Relaxed structures: CuInS2

In CuInS2, one In atom in 8 was replaced by Ge or Sn. All runs used one cell of 32 atoms, in which the atoms and the lattice relaxed.

Ge substituting for In in CuInS2 (I-42d), 1 in 8, relaxed in r2SCAN (VASP):
{"group": "I-4", "cell": {"a": 7.802, "c": 22.181}, "sites": [["Cu", "4e", 0, 0, 0.2507], ["Cu", "4f", 0, 0.5, 0.5004], ["Cu", "8g", 0.2443, 0.2481, 0.8762], ["Ge", "2a", 0, 0, 0], ["In", "2b", 0, 0, 0.5], ["In", "2c", 0, 0.5, 0.25], ["In", "2d", 0, 0.5, 0.75], ["In", "8g", 0.2483, 0.7495, 0.8755], ["S", "8g", 0.0133, 0.7648, 0.1874], ["S", "8g", 0.0138, 0.2627, 0.9396], ["S", "8g", 0.0142, 0.2633, 0.4372], ["S", "8g", 0.0154, 0.7634, 0.687]]}

Ge substituting for In in CuInS2 (I-42d), 1 in 8, relaxed in PBEsol (VASP):
{"group": "I-4", "cell": {"a": 7.75, "c": 22.023}, "sites": [["Cu", "4e", 0, 0, 0.2511], ["Cu", "4f", 0, 0.5, 0.0001], ["Cu", "8g", 0.2445, 0.2477, 0.8763], ["Ge", "2a", 0, 0, 0], ["In", "2b", 0, 0, 0.5], ["In", "2c", 0, 0.5, 0.25], ["In", "2d", 0, 0.5, 0.75], ["In", "8g", 0.2483, 0.7495, 0.8754], ["S", "8g", 0.0153, 0.2641, 0.9398], ["S", "8g", 0.0154, 0.7671, 0.1876], ["S", "8g", 0.0162, 0.2653, 0.4371], ["S", "8g", 0.0178, 0.7651, 0.6869]]}

Sn substituting for In in CuInS2 (I-42d), 1 in 8, relaxed in r2SCAN (VASP):
{"group": "I-4", "cell": {"a": 7.83, "c": 22.334}, "sites": [["Cu", "4e", 0, 0, 0.248], ["Cu", "4f", 0, 0.5, 0.0005], ["Cu", "8g", 0.2488, 0.2507, 0.8748], ["In", "2b", 0, 0, 0.5], ["In", "2c", 0, 0.5, 0.25], ["In", "2d", 0, 0.5, 0.75], ["In", "8g", 0.2458, 0.2483, 0.626], ["S", "8g", 0.0128, 0.7623, 0.1867], ["S", "8g", 0.0136, 0.2751, 0.9352], ["S", "8g", 0.0139, 0.263, 0.4373], ["S", "8g", 0.0159, 0.7665, 0.6892], ["Sn", "2a", 0, 0, 0]]}

Sn substituting for In in CuInS2 (I-42d), 1 in 8, relaxed in PBEsol (VASP):
{"group": "I-4", "cell": {"a": 7.779, "c": 22.171}, "sites": [["Cu", "4e", 0, 0, 0.2481], ["Cu", "4f", 0, 0.5, 0.0013], ["Cu", "8g", 0.2492, 0.7493, 0.6253], ["In", "2b", 0, 0, 0.5], ["In", "2c", 0, 0.5, 0.25], ["In", "2d", 0, 0.5, 0.75], ["In", "8g", 0.2458, 0.2487, 0.626], ["S", "8g", 0.0149, 0.7644, 0.1867], ["S", "8g", 0.0154, 0.2774, 0.9353], ["S", "8g", 0.0159, 0.2647, 0.4371], ["S", "8g", 0.0179, 0.7684, 0.6892], ["Sn", "2a", 0, 0, 0]]}
